Relaxed structures: Ta3Ru

In Ta3Ru, a fraction x of the Ta atoms was replaced by Nb. Every composition used one cell of 8 atoms with 6 of these sites, and the atoms and the lattice relaxed.

Ta3Ru (P4/mmm), relaxed in mBEEF (VASP):
{"group": "P4/mmm", "cell": {"a": 3.173, "c": 6.461}, "sites": [["Ru", "1b", 0, 0, 0.5], ["Ta", "1a", 0, 0, 0], ["Ta", "2h", 0.5, 0.5, 0.2552]]}

Ta3Ru (P4/mmm), relaxed in HISS (our DFT code):
{"group": "P4/mmm", "cell": {"a": 3.179, "c": 6.607}, "sites": [["Ru", "1b", 0, 0, 0.5], ["Ta", "1a", 0, 0, 0], ["Ta", "2h", 0.5, 0.5, 0.2594]]}

Ta5NbRu2 (I4/mmm), relaxed in PBEsol (our DFT code):
{"group": "I4/mmm", "cell": {"a": 4.512, "c": 12.961}, "sites": [["Nb", "2a", 0, 0, 0], ["Ru", "4e", 0, 0, 0.2501], ["Ta", "2b", 0, 0, 0.5], ["Ta", "8g", 0, 0.5, 0.1281]]}

Ta5NbRu2 (I4/mmm), relaxed in r2SCAN+SOC (our DFT code):
{"group": "I4/mmm", "cell": {"a": 4.53, "c": 13.091}, "sites": [["Nb", "2a", 0, 0, 0], ["Ru", "4e", 0, 0, 0.2501], ["Ta", "2b", 0, 0, 0.5], ["Ta", "8g", 0, 0.5, 0.1285]]}

Ta5NbRu2 (I4/mmm), relaxed in HISS (our DFT code):
{"group": "I4/mmm", "cell": {"a": 4.502, "c": 13.167}, "sites": [["Nb", "2a", 0, 0, 0], ["Ru", "4e", 0, 0, 0.2501], ["Ta", "2b", 0, 0, 0.5], ["Ta", "8g", 0, 0.5, 0.1292]]}

Ta3Nb3Ru2 (I4mm), relaxed in r2SCAN (our DFT code):
{"group": "I4mm", "cell": {"a": 4.539, "c": 13.081}, "sites": [["Nb", "2a", 0, 0, 0.1283], ["Nb", "2a", 0, 0, 0.3721], ["Nb", "2a", 0, 0, 0.6285], ["Ru", "4b", 0, 0.5, 0.2503], ["Ta", "2a", 0, 0, 0.8704], ["Ta", "4b", 0, 0.5, 0]]}

Ta3Nb3Ru2 (I4mm), relaxed in PBEsol (our DFT code):
{"group": "I4mm", "cell": {"a": 4.518, "c": 12.935}, "sites": [["Nb", "2a", 0, 0, 0.1281], ["Nb", "2a", 0, 0, 0.3724], ["Nb", "2a", 0, 0, 0.6282], ["Ru", "4b", 0, 0.5, 0.2502], ["Ta", "2a", 0, 0, 0.8707], ["Ta", "4b", 0, 0.5, 0.0001]]}

Ta3Nb3Ru2 (I4mm), relaxed in LDA (VASP):
{"group": "I4mm", "cell": {"a": 4.496, "c": 12.827}, "sites": [["Nb", "2a", 0, 0, 0.1278], ["Nb", "2a", 0, 0, 0.3726], ["Nb", "2a", 0, 0, 0.628], ["Ru", "4b", 0, 0.5, 0.2502], ["Ta", "2a", 0, 0, 0.871], ["Ta", "4b", 0, 0.5, 0.0002]]}

Ta3Nb3Ru2 (I4mm), relaxed in mBEEF (VASP):
{"group": "I4mm", "cell": {"a": 4.507, "c": 12.899}, "sites": [["Nb", "2a", 0, 0, 0.1272], ["Nb", "2a", 0, 0, 0.373], ["Nb", "2a", 0, 0, 0.6276], ["Ru", "4b", 0, 0.5, 0.2504], ["Ta", "2a", 0, 0, 0.8716], ["Ta", "4b", 0, 0.5, 0.4999]]}

Ta3Nb3Ru2 (I4mm), relaxed in r2SCAN+SOC (our DFT code):
{"group": "I4mm", "cell": {"a": 4.538, "c": 13.087}, "sites": [["Nb", "2a", 0, 0, 0.1283], ["Nb", "2a", 0, 0, 0.3721], ["Nb", "2a", 0, 0, 0.6286], ["Ru", "4b", 0, 0.5, 0.2504], ["Ta", "2a", 0, 0, 0.8702], ["Ta", "4b", 0, 0.5, 0]]}

Ta3Nb3Ru2 (I4mm), relaxed in HISS (our DFT code):
{"group": "I4mm", "cell": {"a": 4.505, "c": 13.141}, "sites": [["Nb", "2a", 0, 0, 0.1293], ["Nb", "2a", 0, 0, 0.3712], ["Nb", "2a", 0, 0, 0.6295], ["Ru", "4b", 0, 0.5, 0.2502], ["Ta", "2a", 0, 0, 0.8693], ["Ta", "4b", 0, 0.5, 0.0002]]}

Ta3Nb3Ru2 (I4mm), relaxed in HSE06 (our DFT code):
{"group": "I4mm", "cell": {"a": 4.519, "c": 13.108}, "sites": [["Nb", "2a", 0, 0, 0.1288], ["Nb", "2a", 0, 0, 0.3717], ["Nb", "2a", 0, 0, 0.6289], ["Ru", "4b", 0, 0.5, 0.2502], ["Ta", "2a", 0, 0, 0.8697], ["Ta", "4b", 0, 0.5, 0.0002]]}

TaNb5Ru2 (I4/mmm), relaxed in r2SCAN (our DFT code):
{"group": "I4/mmm", "cell": {"a": 4.553, "c": 13.02}, "sites": [["Nb", "2a", 0, 0, 0], ["Nb", "8g", 0, 0.5, 0.1281], ["Ru", "4e", 0, 0, 0.2502], ["Ta", "2b", 0, 0, 0.5]]}

TaNb5Ru2 (I4/mmm), relaxed in r2SCAN+SOC (our DFT code):
{"group": "I4/mmm", "cell": {"a": 4.552, "c": 13.025}, "sites": [["Nb", "2a", 0, 0, 0], ["Nb", "8g", 0, 0.5, 0.1281], ["Ru", "4e", 0, 0, 0.2502], ["Ta", "2b", 0, 0, 0.5]]}

TaNb5Ru2 (I4/mmm), relaxed in HISS (our DFT code):
{"group": "I4/mmm", "cell": {"a": 4.512, "c": 13.09}, "sites": [["Nb", "2a", 0, 0, 0], ["Nb", "8g", 0, 0.5, 0.1291], ["Ru", "4e", 0, 0, 0.2502], ["Ta", "2b", 0, 0, 0.5]]}

Nb3Ru (P4/mmm), relaxed in mBEEF (VASP):
{"group": "P4/mmm", "cell": {"a": 3.2, "c": 6.438}, "sites": [["Nb", "1a", 0, 0, 0], ["Nb", "2h", 0.5, 0.5, 0.2547], ["Ru", "1b", 0, 0, 0.5]]}

Nb3Ru (P4/mmm), relaxed in r2SCAN+SOC (our DFT code):
{"group": "P4/mmm", "cell": {"a": 3.223, "c": 6.496}, "sites": [["Nb", "1a", 0, 0, 0], ["Nb", "2h", 0.5, 0.5, 0.2556], ["Ru", "1b", 0, 0, 0.5]]}

Nb3Ru (P4/mmm), relaxed in HISS (our DFT code):
{"group": "P4/mmm", "cell": {"a": 3.192, "c": 6.529}, "sites": [["Nb", "1a", 0, 0, 0], ["Nb", "2h", 0.5, 0.5, 0.2569], ["Ru", "1b", 0, 0, 0.5]]}

Nb3Ru (P4/mmm), relaxed in HSE06 (our DFT code):
{"group": "P4/mmm", "cell": {"a": 3.203, "c": 6.492}, "sites": [["Nb", "1a", 0, 0, 0], ["Nb", "2h", 0.5, 0.5, 0.2556], ["Ru", "1b", 0, 0, 0.5]]}
